Relaxed structures: Ga4P2AsSb

In Ga4P2AsSb, one As atom in 4 was replaced by Si, Sn or Te. All runs used one cell of 32 atoms, in which the atoms and the lattice relaxed.

Ga4P2AsSb (P2221), relaxed in r2SCAN+D3(BJ):
{"group": "P222_1", "cell": {"a": 5.664, "b": 11.255, "c": 5.649}, "sites": [["As", "2d", 0.5, 0.1205, 0.25], ["Ga", "2a", 0.2449, 0, 0.5], ["Ga", "2b", 0.2181, 0.5, 0.5], ["Ga", "4e", 0.2338, 0.2414, 0.0113], ["P", "2c", 0, 0.1207, 0.75], ["P", "2c", 0, 0.37, 0.25], ["Sb", "2d", 0.5, 0.3717, 0.75]]}

Si substituting for As in Ga4P2AsSb (P2221), 1 in 4, relaxed in r2SCAN:
32
Lattice="-5.6918 0 5.6538 5.689 0 5.651 0 11.3291 0" pbc="T T T"
P 0 4.192 1.413
P 0 9.978 1.413
Ga -1.326 2.727 2.768
Ga 1.241 5.675 2.823
Ga -1.324 8.6 2.88
Ga 1.424 11.282 2.865
P -0.001 1.362 4.234
Sb -2.846 4.211 4.24
Sb 2.844 4.21 4.239
P -0.004 7.136 4.246
As -2.846 9.962 4.24
Si 2.844 9.958 4.239
Ga 1.345 8.647 5.542
Ga -4.368 8.6 5.601
Ga 4.265 11.282 5.612
Ga -1.39 -0.001 5.661
Ga -4.366 2.727 5.712
Ga 1.327 2.719 5.716
Ga -1.243 5.665 5.653
Ga 4.447 5.675 5.654
As -2.858 1.362 7.068
As 2.854 1.362 7.063
P -0.002 4.193 7.066
Sb -2.831 7.132 7.077
Sb 2.827 7.132 7.054
P -0.002 9.947 7.066
Ga -1.331 2.719 8.415
Ga 1.386 -0.001 8.47
Ga 1.24 5.665 8.478
Ga -1.349 8.647 8.589
P -0.003 1.362 9.897
P 0 7.136 9.885

Si substituting for As in Ga4P2AsSb (P2221), 1 in 4, relaxed in PBEsol:
32
Lattice="-5.6795 0 5.6383 5.6771 0 5.6359 0 11.2905 0" pbc="T T T"
P 0 4.178 1.409
P 0 9.945 1.409
Ga -1.322 2.719 2.761
Ga 1.235 5.657 2.815
Ga -1.32 8.57 2.87
Ga 1.418 11.243 2.858
P 0 1.356 4.222
Sb -2.84 4.198 4.228
Sb 2.838 4.197 4.227
P -0.004 7.113 4.235
As -2.84 9.927 4.228
Si 2.838 9.924 4.227
Ga 1.339 8.619 5.525
Ga -1.384 -0.001 5.646
Ga -1.237 5.646 5.638
Ga 4.441 5.657 5.639
Ga -4.36 8.57 5.587
Ga 4.259 11.243 5.596
Ga -4.358 2.719 5.696
Ga 1.323 2.709 5.701
As -2.854 1.356 7.05
As 2.851 1.356 7.043
P -0.002 4.177 7.046
Sb 2.818 7.109 7.033
P -0.002 9.911 7.046
Sb -2.821 7.109 7.06
Ga 1.381 -0.001 8.447
Ga -1.326 2.709 8.392
Ga 1.234 5.646 8.455
Ga -1.342 8.619 8.568
P -0.003 1.356 9.871
P 0.001 7.113 9.858

Si substituting for As in Ga4P2AsSb (P2221), 1 in 4, relaxed in r2SCAN+D3(BJ):
32
Lattice="-5.6646 0 5.626 5.6617 0 5.6231 0 11.2746 0" pbc="T T T"
P 0 4.172 1.406
P 0 9.932 1.406
Ga -1.319 2.714 2.754
Ga 1.233 5.648 2.81
Ga -1.318 8.56 2.865
Ga 1.416 11.229 2.852
P -0.001 1.356 4.214
Sb -2.833 4.191 4.219
Sb 2.83 4.19 4.218
P -0.005 7.102 4.226
As -2.833 9.914 4.219
Si 2.83 9.91 4.218
Ga 1.337 8.605 5.513
Ga -1.383 -0.001 5.633
Ga -1.236 5.637 5.626
Ga 4.428 5.648 5.626
Ga -4.348 8.56 5.573
Ga 4.245 11.229 5.584
Ga -4.347 2.714 5.685
Ga 1.321 2.705 5.688
As -2.845 1.355 7.033
As 2.841 1.355 7.028
P -0.002 4.171 7.031
Sb -2.817 7.098 7.043
Sb 2.813 7.098 7.019
P -0.002 9.899 7.031
Ga 1.379 -0.001 8.428
Ga -1.324 2.705 8.373
Ga 1.232 5.637 8.436
Ga -1.34 8.605 8.548
P -0.003 1.356 9.848
P 0.001 7.102 9.836

Sn substituting for As in Ga4P2AsSb (P2221), 1 in 4, spin-polarized, relaxed in r2SCAN:
32
Lattice="-5.7324 0 5.6706 5.7309 0 5.669 0 11.4245 0" pbc="T T T"
P 0 4.235 1.417
P 0 10.058 1.417
Ga 1.332 0.068 2.822
Ga -1.352 2.788 2.776
Ga 1.251 5.716 2.837
Ga -1.355 8.673 2.885
P -0.059 7.153 4.249
P -0.043 1.415 4.256
Sb -2.866 4.243 4.253
Sb 2.865 4.247 4.252
As -2.866 10.048 4.253
Sn 2.865 10.023 4.252
Ga 1.238 8.594 5.616
Ga -4.378 8.673 5.62
Ga -1.419 0.002 5.679
Ga 4.398 0.068 5.682
Ga -4.381 2.788 5.73
Ga 1.339 2.757 5.731
Ga -1.276 5.677 5.672
Ga 4.48 5.716 5.666
As -2.88 1.399 7.082
As 2.878 1.399 7.092
P -0.001 4.225 7.087
Sb -2.852 7.171 7.093
Sb 2.85 7.171 7.082
P -0.001 10.038 7.087
Ga -1.341 2.757 8.444
Ga 1.417 0.002 8.495
Ga 1.274 5.677 8.502
Ga -1.24 8.594 8.558
P 0.041 1.415 9.919
P 0.057 7.153 9.925

Sn substituting for As in Ga4P2AsSb (P2221), 1 in 4, spin-polarized, relaxed in PBEsol:
32
Lattice="-5.715 0 5.6616 5.7116 0 5.6582 0 11.3866 0" pbc="T T T"
P 0 4.223 1.415
P 0 10.022 1.415
Ga 1.33 0.065 2.814
Ga -1.345 2.779 2.772
Ga 1.244 5.699 2.832
Ga -1.348 8.643 2.88
P -0.041 1.409 4.247
Sb -2.858 4.23 4.246
Sb 2.855 4.235 4.244
P -0.058 7.131 4.242
As -2.858 10.014 4.246
Sn 2.855 9.989 4.244
Ga -4.368 8.643 5.611
Ga 1.233 8.57 5.608
Ga -1.412 0.002 5.669
Ga 4.381 0.065 5.674
Ga 1.333 2.746 5.72
Ga -4.371 2.779 5.719
Ga -1.269 5.658 5.662
Ga 4.466 5.699 5.657
As -2.872 1.394 7.069
As 2.868 1.394 7.081
P -0.002 4.209 7.075
Sb -2.842 7.147 7.079
Sb 2.837 7.147 7.07
P -0.002 10.005 7.075
Ga -1.337 2.746 8.43
Ga 1.407 0.002 8.481
Ga 1.265 5.658 8.487
Ga -1.238 8.57 8.541
P 0.037 1.409 9.902
P 0.054 7.131 9.908

Sn substituting for As in Ga4P2AsSb (P2221), 1 in 4, spin-polarized, relaxed in r2SCAN+D3(BJ):
32
Lattice="-5.7023 0 5.6446 5.7003 0 5.6426 0 11.3721 0" pbc="T T T"
P 0 4.216 1.411
P 0 10.013 1.411
Ga 1.329 0.068 2.806
Ga -1.343 2.774 2.764
Ga 1.243 5.69 2.824
Ga -1.347 8.635 2.871
P -0.04 1.408 4.236
Sb -2.851 4.222 4.233
Sb 2.85 4.229 4.232
P -0.06 7.12 4.229
As -2.851 10.003 4.233
Sn 2.85 9.974 4.232
Ga -1.27 5.651 5.646
Ga 4.457 5.69 5.64
Ga -4.356 8.635 5.595
Ga 1.23 8.554 5.591
Ga -1.41 0.002 5.652
Ga 4.371 0.068 5.658
Ga 1.332 2.744 5.705
Ga -4.36 2.774 5.703
As -2.864 1.393 7.047
Sb 2.834 7.139 7.049
As 2.862 1.393 7.062
P -0.001 4.206 7.055
Sb -2.837 7.139 7.06
P -0.001 9.992 7.055
Ga -1.334 2.744 8.404
Ga 1.407 0.002 8.457
Ga 1.267 5.651 8.463
Ga -1.233 8.554 8.518
P 0.038 1.408 9.873
P 0.058 7.12 9.88

Te substituting for As in Ga4P2AsSb (P2221), 1 in 4, relaxed in r2SCAN:
32
Lattice="-5.7754 0 5.7497 5.7424 0 5.7166 0 11.3264 0" pbc="T T T"
P -0.004 4.196 1.433
P -0.004 9.94 1.433
Ga 1.277 0.133 2.755
Ga -1.358 2.759 2.805
Ga 1.248 5.655 2.873
Ga -1.367 8.604 2.948
P -0.039 1.391 4.309
Sb -2.892 4.198 4.308
Sb 2.867 4.2 4.292
P -0.05 7.103 4.291
As -2.892 9.961 4.308
Te 2.867 9.954 4.292
Ga -1.441 0.008 5.726
Ga -1.286 5.635 5.738
Ga 4.486 5.655 5.71
Ga -4.417 8.604 5.669
Ga 4.457 0.133 5.828
Ga 1.325 2.744 5.792
Ga -4.426 2.759 5.811
Ga 1.2 8.473 5.772
As -2.891 1.387 7.16
As 2.85 1.387 7.173
P -0.021 4.178 7.166
Sb -2.915 7.091 7.158
Sb 2.873 7.091 7.175
P -0.021 9.98 7.166
Ga -1.366 2.744 8.541
Ga 1.4 0.008 8.606
Ga 1.244 5.635 8.595
Ga -1.241 8.473 8.561
P -0.002 1.391 10.023
P 0.009 7.103 10.041

Te substituting for As in Ga4P2AsSb (P2221), 1 in 4, relaxed in PBEsol:
32
Lattice="-5.7625 0 5.7332 5.7311 0 5.7016 0 11.2859 0" pbc="T T T"
P -0.004 4.18 1.429
P -0.004 9.9 1.429
Ga 1.275 0.131 2.75
Ga -1.353 2.748 2.796
Ga 1.242 5.634 2.866
Ga -1.361 8.574 2.938
P -0.039 1.388 4.299
Sb -2.885 4.184 4.296
Sb 2.862 4.187 4.28
P -0.051 7.077 4.278
As -2.885 9.924 4.296
Te 2.862 9.916 4.28
Ga -1.434 0.008 5.71
Ga -1.279 5.616 5.723
Ga 4.482 5.634 5.694
Ga -4.409 8.574 5.653
Ga 4.448 0.131 5.811
Ga -4.418 2.748 5.795
Ga 1.32 2.735 5.775
Ga 1.198 8.442 5.756
As -2.881 1.383 7.14
P -0.02 4.164 7.147
Sb -2.91 7.063 7.138
P -0.02 9.949 7.147
As 2.842 1.383 7.153
Sb 2.871 7.063 7.155
Ga -1.36 2.735 8.518
Ga -1.237 8.442 8.537
Ga 1.395 0.008 8.583
Ga 1.239 5.616 8.571
P 0 1.388 9.994
P 0.012 7.077 10.016

Te substituting for As in Ga4P2AsSb (P2221), 1 in 4, relaxed in r2SCAN+D3(BJ):
32
Lattice="-5.7385 0 5.7221 5.7097 0 5.6931 0 11.2628 0" pbc="T T T"
P -0.004 4.171 1.427
P -0.004 9.882 1.427
Ga 1.27 0.131 2.743
Ga -1.347 2.742 2.791
Ga 1.239 5.623 2.861
Ga -1.356 8.556 2.934
P -0.037 1.382 4.291
Sb -2.873 4.174 4.288
Sb 2.851 4.177 4.273
P -0.049 7.065 4.272
As -2.873 9.906 4.288
Te 2.851 9.898 4.273
Ga -4.389 8.556 5.642
Ga -1.428 0.008 5.7
Ga -1.274 5.604 5.712
Ga 4.464 5.623 5.686
Ga 1.193 8.427 5.747
Ga 4.432 0.131 5.804
Ga -4.399 2.742 5.785
Ga 1.318 2.727 5.767
As -2.87 1.378 7.126
As 2.834 1.378 7.143
P -0.018 4.155 7.134
Sb -2.895 7.052 7.126
Sb 2.859 7.052 7.143
P -0.018 9.929 7.134
Ga -1.354 2.727 8.502
Ga -1.229 8.427 8.522
Ga 1.392 0.008 8.569
Ga 1.238 5.604 8.557
P 0.001 1.382 9.978
P 0.013 7.065 9.997
